Relaxed structures: Li2SmNd

In Li2SmNd, every Li atom was replaced by Mg, Zn or Pd. Each began in the structure of Li2SmNd, and the atoms and the lattice relaxed within its symmetry.

Mg2SmNd (Fm-3m), spin-polarized, relaxed in PBEsol:
{"group": "Fm-3m", "cell": {"a": 7.765}, "sites": [["Mg", "8c", 0.25, 0.25, 0.25], ["Nd", "4b", 0, 0, 0.5], ["Sm", "4a", 0, 0, 0]]}

Zn2SmNd (Fm-3m), spin-polarized, relaxed in PBEsol:
{"group": "Fm-3m", "cell": {"a": 7.222}, "sites": [["Nd", "4b", 0, 0, 0.5], ["Sm", "4a", 0, 0, 0], ["Zn", "8c", 0.25, 0.25, 0.25]]}

Mg2SmNd (Fm-3m), held on the lattice of Li2SmNd, spin-polarized, relaxed in PBEsol:
{"group": "Fm-3m", "cell": {"a": 7.654}, "sites": [["Mg", "8c", 0.25, 0.25, 0.25], ["Nd", "4b", 0, 0, 0.5], ["Sm", "4a", 0, 0, 0]]}
